Relaxed structures: Cd3HgTe4

In Cd3HgTe4 at 2 GPa, every Cd atom was replaced by Mg, Mn or Zn. Each began in the structure of Cd3HgTe4, and the atoms and the lattice relaxed at 2 GPa within its symmetry.

Mn3HgTe4 (P-43m), at 2 GPa, spin-polarized, relaxed in PBEsol (VASP):
{"group": "P-43m", "cell": {"a": 6.207}, "sites": [["Hg", "1a", 0, 0, 0], ["Mn", "3c", 0, 0.5, 0.5], ["Te", "4e", 0.2597, 0.2597, 0.7403]]}

Zn3HgTe4 (P-43m), at 2 GPa, relaxed in PBEsol (VASP):
{"group": "P-43m", "cell": {"a": 6.104}, "sites": [["Hg", "1a", 0, 0, 0], ["Te", "4e", 0.2607, 0.2607, 0.7393], ["Zn", "3c", 0, 0.5, 0.5]]}
